Relaxed structures from a DFT study of S on O's site in PbTiO3 (P4mm)

They can include metastable forms and reference structures, such as a clean host or a free molecule. Learned potentials proposed many of the starting structures, and made any amorphous part.

A periodic cell (O35Pb12STi12, charge +5, atomic moments summing to 0.8 μB), relaxed in r2SCAN:
60
Lattice="7.6846 -3.8423 4.4826 3.8423 7.6846 -4.4826 -3.8423 7.6846 4.4826" pbc="T T T"
O 3.817 5.751 -2.749
Ti 5.696 5.762 -2.379
O 5.718 5.752 -0.584
O 1.881 9.627 -0.58
O 1.944 5.862 -0.469
O 1.842 1.917 -0.416
Pb 7.699 7.029 -0.233
Pb 3.858 4.031 0.001
Pb 7.727 3.746 0.122
Pb 11.373 3.73 0.058
Pb 3.72 7.74 0.062
Pb -0.031 7.823 0.06
Pb -0.04 11.508 0.13
Pb 3.721 11.523 0.089
Ti 1.855 1.922 1.46
O 5.833 7.77 1.539
O 1.891 3.864 1.648
O 7.691 5.714 1.634
O -0.05 5.799 1.608
O 1.917 0.02 1.739
O 5.713 -0.008 1.682
Ti 5.655 1.945 1.747
O -0.018 1.954 1.698
O 3.783 1.95 1.651
O 9.611 3.833 1.714
O 5.714 3.877 1.66
O 3.829 5.833 1.685
O 1.865 7.759 1.666
O 1.906 11.49 1.733
O 7.648 1.933 1.779
O -0.043 9.623 1.801
O 3.801 9.6 1.81
Ti 1.87 5.8 1.996
Ti 5.786 5.877 2.017
Ti 9.607 5.799 2.148
Ti 5.638 9.612 2.131
Ti 9.588 1.942 2.243
Ti -1.839 5.779 2.151
Ti 1.853 9.621 2.271
O 5.812 -2.032 3.827
O 5.376 1.965 3.847
O 1.839 5.801 3.801
O 5.826 5.899 3.804
O -1.901 5.7 3.906
O 5.818 9.602 3.882
O 1.888 9.609 4.101
Pb 3.834 4.6 4.209
S 3.881 1.966 4.265
Pb 7.524 0.056 4.488
Pb 0.047 7.501 4.502
Pb 3.922 7.816 4.637
O 3.894 1.962 5.816
O 1.971 3.789 6.047
O 5.722 0.029 6.12
O 5.725 3.89 6.245
O -0.013 5.721 6.16
O 3.857 5.831 6.153
O 5.742 7.696 6.285
Ti 1.934 5.676 6.532
Ti 5.753 5.744 6.707

A periodic cell (O68Pb23STi23), relaxed in r2SCAN:
115
Lattice="-11.5269 3.8423 0 0 -11.5269 4.4826 -3.8423 7.6846 8.9651" pbc="T T T"
O -9.601 3.83 1.483
O -3.837 -1.921 1.648
O -9.601 0.017 1.647
O -1.917 -0.001 1.64
O -11.532 1.928 1.645
O -7.672 1.928 1.642
O -5.755 0.009 1.65
O -3.833 1.927 1.659
Ti -9.605 -1.899 2.1
Ti -5.753 -1.911 2.086
Ti -1.921 -1.92 2.1
Ti -9.602 1.947 2.06
Ti -5.751 1.924 2.107
Ti -1.905 1.931 2.063
O -5.718 -5.768 3.845
O -5.747 -1.9 3.848
O -1.847 1.92 3.825
O -9.601 1.996 3.823
O -9.605 -5.756 3.929
O -1.937 -5.742 3.857
O -9.603 -1.867 3.855
O -1.931 -1.927 3.861
O -5.75 1.911 3.867
S -9.608 5.761 3.888
Pb -7.602 -7.755 4.474
Pb -7.604 -3.751 4.476
Pb -11.601 -3.747 4.478
Pb -3.841 -7.673 4.554
Pb -3.826 -3.828 4.554
Pb -11.524 0.03 4.569
Pb -7.682 0.023 4.571
Pb -3.832 0.006 4.569
Pb -11.564 3.81 4.577
Pb -7.661 3.8 4.572
Pb -3.847 3.836 4.578
O -11.546 -5.751 5.967
O -7.659 -5.751 5.966
O -9.605 -3.807 5.963
O -5.762 -7.685 6.125
O -1.919 -7.664 6.129
Ti -9.605 -5.756 6.097
O -3.849 -5.753 6.136
O -5.765 -3.827 6.122
O -1.93 -3.836 6.141
O -11.539 -1.907 6.122
O -7.671 -1.91 6.125
O -3.838 -1.922 6.144
O -9.606 0 6.134
O -5.747 0 6.138
O -3.836 1.914 6.143
O -11.53 1.897 6.192
O -7.68 1.895 6.192
O -13.467 3.836 6.193
O -5.737 3.834 6.175
O -11.546 5.759 6.248
O -7.672 5.758 6.24
O -13.475 7.676 6.17
O -9.604 3.818 6.25
Ti -5.778 -5.756 6.549
Ti -9.605 -1.928 6.549
Ti -1.933 -5.745 6.596
Ti -5.749 -1.911 6.596
Ti -1.925 -1.923 6.633
Ti -9.607 1.918 6.648
Ti -5.752 1.913 6.619
Ti -13.447 5.756 6.648
Ti -5.777 5.755 6.619
Ti -9.613 5.755 6.657
O -5.834 -5.76 8.311
O -9.61 -1.992 8.309
O -13.462 -1.904 8.357
O -5.746 -1.913 8.357
O -13.459 1.906 8.391
O -9.614 1.892 8.407
O -5.747 1.905 8.377
O -13.47 5.761 8.41
O -9.607 5.758 8.427
O -5.752 5.751 8.381
O -13.462 9.571 8.352
Pb -11.564 -3.822 9.047
Pb -7.656 -3.821 9.045
Pb -7.686 -0.009 9.044
Pb -7.69 3.847 9.034
Pb -3.842 3.835 9.037
Pb -3.92 7.617 8.958
Pb -11.521 7.676 9.036
Pb -7.697 7.689 9.035
Pb -3.845 -3.846 9.063
Pb -11.534 -0.005 9.063
Pb -3.839 -0.006 9.061
Pb -11.532 3.841 9.06
O -3.849 -5.761 10.616
O -7.686 -1.902 10.64
O -9.606 -0.008 10.617
O -5.76 0.004 10.63
O -7.679 1.918 10.601
O -3.842 1.926 10.634
O -9.608 3.84 10.628
O -5.768 3.845 10.615
O -11.526 5.77 10.628
O -9.605 -3.833 10.721
O -5.744 -3.842 10.663
O -11.532 -1.903 10.66
O -3.835 -1.913 10.657
O -13.462 0.01 10.654
O -11.54 1.915 10.65
O -13.443 3.837 10.659
Ti -13.457 -1.93 11.081
Ti -9.601 -1.936 11.097
Ti -5.772 -1.917 11.086
Ti -13.451 1.923 11.112
Ti -9.595 1.914 11.054
Ti -5.767 1.933 11.06
O -5.802 -1.912 12.84
O -9.588 -1.91 12.86

A periodic cell (O68Pb23STi23, charge +2), relaxed in r2SCAN:
115
Lattice="-11.5269 3.8423 0 0 -11.5269 4.4826 -3.8423 7.6846 8.9651" pbc="T T T"
O -9.609 3.85 1.582
O -3.827 -1.907 1.697
O -9.602 0.024 1.683
O -5.748 0.021 1.714
O -1.899 0.017 1.718
O -11.532 1.923 1.692
O -7.673 1.934 1.681
O -3.822 1.955 1.741
Ti -9.592 -1.885 2.132
Ti -5.736 -1.903 2.133
Ti -9.603 1.957 2.115
Ti -1.859 1.963 2.068
Ti -1.922 -1.913 2.158
Ti -5.752 1.939 2.165
O -1.69 2.133 3.829
O -9.571 -5.794 3.949
O -5.723 -5.775 3.895
O -1.948 -5.729 3.892
O -5.721 -1.884 3.905
O -1.94 -1.928 3.918
O -9.58 -1.844 3.886
O -9.594 1.994 3.879
O -5.797 1.956 3.929
S -9.848 5.99 3.885
Pb -11.6 -3.737 4.4
Pb -7.588 -7.765 4.534
Pb -7.553 -3.727 4.489
Pb -3.853 -7.673 4.586
Pb -3.799 -3.849 4.619
Pb -11.52 0.037 4.589
Pb -7.697 0.023 4.599
Pb -3.856 -0.03 4.624
Pb -11.578 3.792 4.622
Pb -7.7 3.815 4.648
Pb -3.832 3.801 4.568
O -11.545 -5.736 5.92
O -9.611 -3.805 5.911
O -1.894 -7.667 6.035
Ti -9.599 -5.733 5.999
O -11.53 -1.919 6.031
O -7.679 -5.738 6.073
O -13.391 7.663 6.137
O -5.768 -7.672 6.173
O -5.747 -3.83 6.161
O -7.675 -1.923 6.202
O -3.827 -1.917 6.186
O -9.616 -0.003 6.202
O -5.739 0.004 6.176
O -11.534 1.915 6.242
O -7.69 1.926 6.178
O -3.827 1.963 6.188
O -13.47 3.84 6.246
O -9.612 3.843 6.248
O -5.789 3.839 6.158
O -7.691 5.786 6.233
O -3.815 -5.775 6.25
O -1.904 -3.864 6.257
O -11.548 5.772 6.318
O -9.635 7.69 6.301
Ti -9.628 -1.958 6.543
Ti -5.765 -5.754 6.61
Ti -1.872 -5.813 6.6
Ti -5.747 -1.918 6.64
Ti -5.758 1.92 6.633
Ti -5.783 5.749 6.623
Ti -1.919 -1.947 6.7
Ti -9.615 1.914 6.676
Ti -13.452 5.718 6.716
Ti -9.597 5.756 6.723
O -9.801 -2.133 8.301
O -5.828 -5.739 8.368
O -13.164 -2.208 8.364
O -5.71 -1.946 8.403
O -9.597 1.899 8.433
O -5.779 1.902 8.391
O -5.756 5.752 8.381
O -13.45 9.585 8.376
O -13.464 1.912 8.456
O -9.583 5.746 8.486
O -13.48 5.757 8.472
Pb -7.639 -3.814 9.047
Pb -11.489 -0.034 9.048
Pb -3.938 7.596 8.992
Pb -3.869 -3.833 9.093
Pb -7.657 0.023 9.086
Pb -3.828 -0.003 9.103
Pb -11.508 3.839 9.107
Pb -3.845 3.836 9.092
Pb -7.685 3.855 9.077
Pb -11.513 7.682 9.097
Pb -7.688 7.71 9.105
Pb -11.58 -3.827 9.272
O -3.826 -5.807 10.638
O -11.516 -1.984 10.611
O -9.629 -0.032 10.646
O -7.684 1.889 10.629
O -5.715 -3.854 10.657
O -7.684 -1.929 10.661
O -3.817 -1.949 10.683
O -13.417 -0.025 10.652
O -5.758 -0.007 10.66
O -11.525 1.906 10.676
O -3.846 1.922 10.683
O -13.441 3.827 10.714
O -9.594 3.838 10.691
O -5.774 3.848 10.657
O -11.511 5.767 10.676
Ti -13.476 -1.903 11.11
Ti -9.559 -1.931 11.145
Ti -5.758 -1.929 11.105
Ti -13.42 1.921 11.112
Ti -9.596 1.916 11.102
Ti -5.77 1.943 11.096
O -9.586 -1.89 12.905
O -5.81 -1.942 12.854

A periodic cell (O68Pb23STi23, charge +4), relaxed in r2SCAN:
115
Lattice="-11.5269 3.8423 0 0 -11.5269 4.4826 -3.8423 7.6846 8.9651" pbc="T T T"
O -9.655 3.829 1.419
O -7.704 1.97 1.528
O -1.97 0.006 1.634
O -3.868 -1.908 1.689
O -9.601 0.026 1.681
O -5.8 0.042 1.724
O -11.553 1.94 1.668
O -3.914 1.971 1.696
Ti -9.605 1.971 2.03
Ti -9.612 -1.893 2.138
Ti -5.778 -1.898 2.119
Ti -1.946 -1.903 2.131
Ti -2.022 1.934 2.095
Ti -5.846 1.982 2.068
O -9.415 2.091 3.798
O -6.042 2.12 3.848
O -5.813 -5.731 3.929
O -1.887 -5.726 3.887
O -9.595 -1.905 3.905
O -5.804 -1.938 3.894
O -1.943 -1.869 3.897
O -1.943 1.898 3.851
O -9.584 -5.723 3.959
Pb -7.628 -7.829 4.358
Pb -11.698 -3.651 4.438
Pb -3.854 -7.674 4.531
Pb -3.811 -3.808 4.547
Pb -7.598 -3.666 4.46
Pb -7.717 -0.009 4.546
Pb -3.849 3.853 4.545
Pb -11.538 0.032 4.58
Pb -3.825 -0.011 4.571
Pb -11.593 3.832 4.563
Pb -7.653 3.565 4.785
Ti -9.862 -5.788 5.851
O -1.927 -7.657 6.141
O -5.801 -7.624 6.076
O -11.622 -5.776 6.093
O -9.601 -3.891 6.12
O -11.52 -1.916 6.121
O -7.684 -1.912 6.139
O -3.851 -1.925 6.141
O -11.531 1.99 6.146
O -5.85 3.805 6.091
O -13.469 3.85 6.11
O -9.529 3.853 6.098
O -11.476 5.728 6.136
O -13.407 7.666 6.105
O -3.789 -5.728 6.169
O -5.812 -3.858 6.158
O -1.885 -3.821 6.17
O -9.629 0.016 6.163
O -5.765 0.009 6.166
O -7.694 1.889 6.179
O -3.849 1.951 6.181
O -7.699 5.759 6.176
O -7.759 -5.846 6.475
Ti -1.877 -5.751 6.638
Ti -5.61 -5.744 6.608
Ti -9.598 -1.953 6.585
Ti -5.762 -1.917 6.609
Ti -1.944 -1.917 6.625
Ti -9.666 1.894 6.649
Ti -13.43 5.767 6.592
Ti -5.813 5.776 6.566
Ti -5.704 1.864 6.664
Ti -9.59 5.785 6.685
S -8.532 -5.98 7.868
O -9.597 -1.943 8.341
O -5.785 5.744 8.334
O -13.433 5.768 8.347
O -13.462 9.555 8.331
O -5.665 -5.781 8.363
O -13.408 -1.945 8.399
O -5.748 -1.909 8.368
O -13.47 1.939 8.382
O -9.649 1.917 8.397
O -5.749 1.908 8.416
O -9.608 5.768 8.442
Pb -4.044 7.486 8.891
Pb -11.565 7.642 9.029
Pb -11.554 -3.808 9.056
Pb -3.831 -3.829 9.083
Pb -7.575 -3.619 9.102
Pb -11.522 0.01 9.073
Pb -3.84 0.006 9.078
Pb -7.706 0.054 9.093
Pb -11.547 3.843 9.078
Pb -3.839 3.819 9.062
Pb -7.709 3.857 9.082
Pb -7.752 7.687 9.069
O -3.865 -5.813 10.641
O -9.579 -3.857 10.639
O -11.527 -1.935 10.623
O -5.743 -3.818 10.689
O -7.681 -1.863 10.697
O -3.829 -1.905 10.695
O -13.463 0.012 10.679
O -9.638 0.006 10.674
O -5.747 0.025 10.683
O -11.559 1.926 10.675
O -7.706 1.924 10.68
O -3.841 1.943 10.659
O -13.455 3.843 10.669
O -9.632 3.85 10.671
O -5.788 3.866 10.651
O -11.544 5.765 10.66
Ti -13.471 -1.94 11.057
Ti -9.615 -1.925 11.087
Ti -5.751 -1.869 11.15
Ti -13.455 1.939 11.094
Ti -9.625 1.942 11.131
Ti -5.776 1.962 11.076
O -9.645 -1.896 12.854
O -5.801 -1.873 12.901

A periodic cell (O68Pb23STi23, charge +1, atomic moments summing to 0.8 μB), relaxed in r2SCAN:
115
Lattice="-11.5269 3.8423 0 0 -11.5269 4.4826 -3.8423 7.6846 8.9651" pbc="T T T"
O -9.599 3.827 1.475
O -1.917 -0.003 1.646
O -7.672 1.928 1.624
O -3.837 -1.921 1.655
O -9.603 0.017 1.652
O -5.758 0.012 1.669
O -11.532 1.928 1.653
O -3.837 1.931 1.679
Ti -9.606 -1.897 2.104
Ti -5.751 -1.911 2.091
Ti -1.925 -1.922 2.106
Ti -5.761 1.931 2.113
Ti -1.9 1.93 2.066
Ti -9.598 1.952 2.059
O -1.834 1.935 3.827
O -9.575 2.018 3.823
O -9.605 -5.764 3.93
O -5.719 -5.774 3.851
O -1.931 -5.743 3.862
O -9.606 -1.867 3.86
O -5.743 -1.903 3.857
O -1.939 -1.922 3.869
O -5.801 1.956 3.878
S -9.61 5.748 3.868
Pb -7.589 -7.769 4.465
Pb -11.612 -3.739 4.467
Pb -7.582 -3.736 4.466
Pb -3.841 -7.675 4.555
Pb -3.821 -3.839 4.561
Pb -11.525 0.026 4.575
Pb -7.695 0.023 4.559
Pb -3.84 -0.002 4.574
Pb -11.584 3.784 4.58
Pb -7.678 3.8 4.642
Pb -3.847 3.827 4.554
O -11.539 -5.754 5.981
Ti -9.601 -5.759 6.005
O -7.667 -5.758 5.98
O -9.607 -3.816 5.96
O -5.766 -7.686 6.113
O -1.913 -7.668 6.115
O -5.766 -3.832 6.127
O -11.537 -1.907 6.106
O -7.672 -1.916 6.128
O -3.842 -1.92 6.144
O -9.602 0.001 6.143
O -5.754 0.002 6.138
O -3.84 1.93 6.145
O -5.767 3.834 6.144
O -13.446 7.666 6.136
O -3.845 -5.761 6.159
O -1.929 -3.843 6.16
O -11.534 1.901 6.201
O -7.686 1.916 6.163
O -13.477 3.835 6.195
O -7.68 5.757 6.245
O -9.603 3.822 6.256
O -11.54 5.752 6.255
Ti -9.608 -1.94 6.545
Ti -5.779 -5.762 6.555
Ti -1.923 -5.763 6.603
Ti -5.752 -1.917 6.601
Ti -1.932 -1.93 6.639
Ti -5.751 1.907 6.613
Ti -13.446 5.745 6.647
Ti -5.781 5.758 6.617
Ti -9.618 1.914 6.655
Ti -9.61 5.752 6.686
O -5.845 -5.783 8.316
O -9.63 -2.018 8.306
O -13.459 9.56 8.34
O -13.415 -1.955 8.368
O -5.743 -1.925 8.361
O -13.472 1.898 8.397
O -9.609 1.883 8.412
O -5.756 1.903 8.369
O -5.748 5.746 8.378
O -13.475 5.761 8.407
O -9.606 5.756 8.451
Pb -7.636 -3.806 9.039
Pb -7.689 3.846 9.044
Pb -3.839 3.831 9.045
Pb -3.937 7.596 8.957
Pb -11.524 7.67 9.045
Pb -11.55 -3.839 9.119
Pb -3.842 -3.85 9.068
Pb -11.524 -0.012 9.053
Pb -7.681 -0.006 9.051
Pb -3.839 -0.008 9.064
Pb -11.529 3.839 9.069
Pb -7.702 7.696 9.05
O -3.847 -5.785 10.614
O -11.526 -1.932 10.628
O -7.681 -1.912 10.64
O -13.456 -0.001 10.647
O -9.611 -0.018 10.62
O -5.756 -0.002 10.635
O -7.68 1.907 10.603
O -3.844 1.922 10.637
O -9.608 3.835 10.637
O -5.769 3.843 10.621
O -11.527 5.764 10.636
O -9.607 -3.845 10.722
O -5.736 -3.849 10.659
O -3.83 -1.927 10.655
O -11.54 1.906 10.651
O -13.446 3.831 10.662
Ti -13.461 -1.934 11.07
Ti -9.588 -1.941 11.094
Ti -5.765 -1.92 11.09
Ti -13.446 1.922 11.1
Ti -9.594 1.912 11.06
Ti -5.768 1.934 11.063
O -5.796 -1.918 12.843
O -9.591 -1.91 12.857

A periodic cell (O68Pb23STi23, charge +3, atomic moments summing to 0.8 μB), relaxed in r2SCAN:
115
Lattice="-11.5269 3.8423 0 0 -11.5269 4.4826 -3.8423 7.6846 8.9651" pbc="T T T"
O -9.649 3.861 1.466
O -1.963 0.01 1.629
O -11.554 1.94 1.622
O -7.695 1.948 1.634
O -3.856 -1.921 1.686
O -9.615 0.019 1.657
O -5.772 0.017 1.699
O -3.902 1.974 1.665
Ti -9.604 -1.894 2.116
Ti -5.763 -1.912 2.116
Ti -1.941 -1.909 2.119
Ti -5.799 1.93 2.133
Ti -2.013 1.94 2.08
Ti -9.625 1.961 2.056
O -1.944 1.915 3.836
O -9.597 1.994 3.816
O -5.818 -5.76 3.913
O -9.52 -5.749 3.911
O -1.938 -5.732 3.877
O -9.586 -1.884 3.878
O -5.79 -1.943 3.892
O -1.903 -1.891 3.883
O -5.79 1.925 3.899
Pb -7.624 -7.853 4.436
Pb -7.604 -3.658 4.44
Pb -11.702 -3.61 4.421
Pb -3.882 -7.649 4.565
Pb -3.824 -3.834 4.585
Pb -7.697 0.006 4.58
Pb -3.84 -0.007 4.583
Pb -11.516 0.055 4.575
Pb -11.563 3.795 4.588
Pb -3.816 3.811 4.602
Pb -7.573 3.636 4.685
Ti -9.876 -5.754 5.793
O -11.639 -5.747 6.022
O -9.635 -3.836 5.964
O -1.943 -7.647 6.133
O -11.537 -1.914 6.13
O -7.678 -1.919 6.121
O -13.434 3.828 6.144
O -11.474 5.747 6.148
O -13.411 7.661 6.133
O -5.836 -7.629 6.171
O -3.831 -5.738 6.229
O -5.831 -3.884 6.173
O -1.905 -3.834 6.186
O -3.848 -1.951 6.178
O -9.619 0.008 6.159
O -5.745 -0.02 6.189
O -7.665 1.876 6.229
O -3.818 1.9 6.196
O -11.526 1.951 6.155
O -9.561 3.847 6.168
O -5.739 3.798 6.218
O -7.669 5.752 6.234
O -7.84 -5.762 6.612
Ti -9.604 -1.943 6.559
Ti -5.761 -1.931 6.619
Ti -1.933 -1.931 6.648
Ti -9.615 1.918 6.646
Ti -13.415 5.742 6.619
Ti -5.792 5.733 6.602
Ti -5.665 -5.758 6.692
Ti -1.895 -5.751 6.656
Ti -5.715 1.868 6.685
Ti -9.572 5.75 6.698
S -8.837 -5.772 7.883
O -9.579 -1.988 8.318
O -13.413 9.583 8.346
O -5.699 -5.761 8.445
O -13.399 -1.952 8.416
O -5.771 -1.936 8.384
O -13.446 1.92 8.408
O -9.626 1.908 8.397
O -5.739 1.877 8.442
O -13.422 5.753 8.375
O -5.767 5.755 8.375
O -9.606 5.757 8.456
Pb -4.038 7.489 8.886
Pb -11.502 -0.002 9.05
Pb -3.843 3.81 9.05
Pb -11.543 -3.824 9.066
Pb -3.827 -3.849 9.1
Pb -7.698 0.036 9.07
Pb -3.839 0.002 9.081
Pb -11.525 3.845 9.066
Pb -7.704 3.845 9.071
Pb -11.55 7.656 9.054
Pb -7.736 7.689 9.052
Pb -7.552 -3.658 9.159
O -9.559 -3.869 10.639
O -11.51 -1.956 10.608
O -11.537 1.918 10.636
O -5.775 3.855 10.639
O -3.831 -5.774 10.675
O -5.736 -3.822 10.707
O -7.672 -1.886 10.68
O -3.817 -1.918 10.695
O -13.424 0.005 10.658
O -9.625 -0.013 10.655
O -5.749 0.014 10.676
O -7.704 1.916 10.658
O -3.843 1.924 10.659
O -13.438 3.836 10.658
O -9.62 3.839 10.671
O -11.531 5.766 10.658
Ti -13.449 -1.935 11.07
Ti -9.61 -1.935 11.084
Ti -13.429 1.929 11.055
Ti -9.623 1.924 11.117
Ti -5.786 1.956 11.066
Ti -5.74 -1.873 11.151
O -9.657 -1.897 12.851
O -5.817 -1.87 12.897

A periodic cell (O68Pb23STi23, charge +6), relaxed in r2SCAN:
115
Lattice="-11.5269 3.8423 0 0 -11.5269 4.4826 -3.8423 7.6846 8.9651" pbc="T T T"
O -3.848 -1.931 1.746
O -9.614 -0.016 1.705
O -5.767 -0.025 1.699
O -1.916 -0.017 1.694
O -11.539 1.915 1.686
O -7.695 1.914 1.663
O -3.841 1.907 1.698
O -9.595 3.855 1.672
O -1.932 -3.846 1.753
O -7.689 -1.943 1.768
Ti -9.638 1.91 2.059
Ti -5.746 1.891 2.067
Ti -1.909 1.91 2.139
Ti -9.621 -1.918 2.193
Ti -5.755 -1.924 2.202
Ti -1.935 -1.926 2.174
O -1.893 -1.869 3.945
O -9.562 1.927 3.86
O -5.833 1.931 3.864
O -1.934 1.93 3.904
O -9.66 -5.765 4.012
O -1.906 -5.754 3.969
O -9.615 -1.9 3.969
O -5.771 -1.891 3.976
O -5.737 -5.747 4.097
Pb -7.663 -7.891 4.481
Pb -11.66 -3.721 4.54
Pb -7.66 -3.67 4.5
Pb -7.725 3.186 4.451
Pb -3.758 -7.768 4.564
Pb -3.719 -3.752 4.583
Pb -7.696 -0.125 4.589
Pb -11.531 0.031 4.611
Pb -3.835 0.019 4.591
Pb -11.628 3.797 4.573
Pb -3.812 3.775 4.556
O -7.613 5.774 5.699
Ti -9.642 -5.767 5.893
O -5.775 -7.703 6.103
O -7.7 -5.762 6.056
Ti -5.764 -5.753 6.097
O -5.768 -3.821 6.131
O -5.843 3.85 6.124
O -9.502 3.889 6.084
O -13.444 7.68 6.143
O -1.93 -7.682 6.182
O -11.513 -5.771 6.193
O -3.86 -5.752 6.229
O -9.596 -3.855 6.184
O -1.902 -3.813 6.232
O -11.547 -1.923 6.193
O -7.692 -1.922 6.184
O -3.821 -1.901 6.217
O -9.654 0.016 6.2
O -5.749 0.015 6.19
O -7.7 1.846 6.183
O -11.526 2.001 6.194
O -3.859 1.965 6.192
O -13.449 3.865 6.182
O -11.521 5.771 6.221
Ti -9.658 -1.907 6.575
Ti -5.725 -1.885 6.583
Ti -9.709 5.759 6.631
Ti -5.652 5.752 6.604
Ti -1.944 -5.751 6.661
Ti -1.916 -1.9 6.695
Ti -9.654 1.933 6.665
Ti -5.741 1.926 6.665
Ti -13.474 5.763 6.663
O -6.089 -5.761 8.269
O -13.414 -1.954 8.424
O -9.584 -1.901 8.375
O -5.806 -1.916 8.376
O -9.632 1.945 8.417
O -5.781 1.924 8.423
O -13.479 5.749 8.417
O -9.55 5.734 8.372
O -5.804 5.752 8.351
O -13.445 9.576 8.393
O -13.442 1.915 8.461
S -7.557 -5.766 8.639
Pb -7.726 -3.17 8.906
Pb -11.611 -3.786 9.046
Pb -3.99 7.571 9.019
Pb -3.796 -3.783 9.068
Pb -11.503 0.028 9.119
Pb -3.855 0.028 9.12
Pb -7.688 0.201 9.116
Pb -3.861 3.792 9.098
Pb -7.704 3.861 9.127
Pb -11.552 7.603 9.096
Pb -7.707 7.652 9.076
Pb -11.529 3.837 9.151
O -9.505 -3.885 10.585
O -5.817 -3.856 10.631
O -3.841 -5.773 10.661
O -11.512 -1.966 10.673
O -3.83 -1.958 10.682
O -7.694 -1.841 10.662
O -13.443 0.007 10.686
O -5.754 0.008 10.719
O -3.846 1.92 10.713
O -13.47 3.814 10.733
O -9.646 0.019 10.782
O -11.536 1.929 10.778
O -7.718 1.924 10.752
O -9.617 3.818 10.768
Ti -13.434 -1.935 11.116
Ti -9.629 -1.938 11.148
Ti -5.731 -1.926 11.134
Ti -13.449 1.923 11.129
Ti -9.612 1.925 11.243
Ti -5.76 1.934 11.168
O -9.622 -1.98 12.903
O -5.759 -1.93 12.889

A periodic cell (O68Pb23STi23, charge +5, atomic moments summing to 0.8 μB), relaxed in r2SCAN:
115
Lattice="-11.5269 3.8423 0 0 -11.5269 4.4826 -3.8423 7.6846 8.9651" pbc="T T T"
O -11.548 1.898 1.625
O -3.824 1.889 1.639
O -3.844 -1.942 1.736
O -9.616 -0.031 1.679
O -5.752 -0.044 1.669
O -1.912 -0.029 1.667
O -7.692 1.902 1.698
O -9.6 3.846 1.665
O -7.683 -1.942 1.758
Ti -9.66 1.888 2.043
Ti -5.716 1.86 2.043
Ti -1.902 1.905 2.115
Ti -9.617 -1.927 2.189
Ti -5.754 -1.936 2.199
Ti -1.93 -1.937 2.155
O -9.676 1.885 3.83
O -5.703 1.871 3.828
O -1.861 -1.891 3.919
O -1.955 1.924 3.877
O -9.66 -5.772 4.013
O -1.92 -5.771 3.956
O -9.602 -1.899 3.965
O -5.772 -1.894 3.973
O -5.736 -5.759 4.106
Pb -7.702 3.14 4.327
Pb -7.658 -7.904 4.501
Pb -3.768 -7.766 4.547
Pb -11.667 -3.719 4.522
Pb -7.647 -3.676 4.528
Pb -3.728 -3.768 4.581
Pb -7.692 -0.138 4.613
Pb -11.529 0.046 4.583
Pb -3.819 0.042 4.558
Pb -11.597 3.784 4.575
Pb -3.807 3.762 4.553
O -7.634 5.773 5.737
Ti -9.648 -5.772 5.893
O -5.764 -7.713 6.11
O -7.701 -5.77 6.052
O -5.758 -3.825 6.129
O -5.809 3.833 6.136
O -9.53 3.871 6.094
O -13.431 7.677 6.136
O -1.932 -7.689 6.162
O -11.513 -5.777 6.187
Ti -5.776 -5.768 6.152
O -3.864 -5.759 6.243
O -9.593 -3.863 6.183
O -1.906 -3.823 6.229
O -11.557 -1.937 6.156
O -7.685 -1.917 6.211
O -3.798 -1.911 6.174
O -9.658 0.014 6.173
O -5.726 0.014 6.16
O -7.691 1.832 6.21
O -3.843 1.949 6.189
O -11.523 1.98 6.185
O -13.433 3.856 6.175
O -11.512 5.765 6.198
Ti -9.685 -1.893 6.556
Ti -5.677 -1.867 6.56
Ti -9.7 5.749 6.626
Ti -5.658 5.74 6.579
Ti -13.462 5.752 6.65
Ti -1.947 -5.754 6.65
Ti -13.427 1.937 6.685
Ti -9.628 1.948 6.655
Ti -5.752 1.936 6.659
O -6.127 -5.763 8.274
O -9.682 -1.873 8.348
O -5.68 -1.876 8.347
O -5.806 5.743 8.327
O -13.389 -1.96 8.412
O -9.615 1.942 8.41
O -5.785 1.915 8.421
O -13.453 5.749 8.405
O -9.557 5.714 8.367
O -13.437 9.568 8.386
O -13.449 1.925 8.451
S -7.625 -5.75 8.657
Pb -7.699 -3.1 8.8
Pb -11.587 -3.776 9.047
Pb -7.691 7.634 9.049
Pb -3.993 7.557 8.986
Pb -3.805 -3.78 9.069
Pb -11.495 0.014 9.116
Pb -3.859 0.01 9.103
Pb -7.697 0.209 9.131
Pb -11.53 3.822 9.148
Pb -7.711 3.846 9.12
Pb -3.863 3.769 9.07
Pb -11.553 7.591 9.086
O -9.536 -3.874 10.612
O -5.775 -3.848 10.642
O -3.835 -5.78 10.652
O -11.513 -1.949 10.668
O -3.819 -1.94 10.677
O -7.691 -1.84 10.71
O -13.449 0.009 10.692
O -5.748 0.009 10.703
O -7.719 1.921 10.743
O -3.842 1.917 10.719
O -13.456 3.815 10.736
O -5.77 3.828 10.695
O -9.641 0.023 10.777
O -11.534 1.929 10.784
O -9.613 3.815 10.767
Ti -13.428 -1.939 11.107
Ti -5.743 -1.939 11.134
Ti -13.451 1.921 11.13
Ti -9.612 -1.966 11.152
Ti -5.757 1.925 11.156
Ti -9.622 1.912 11.257
O -9.627 -1.988 12.912
O -5.745 -1.937 12.891
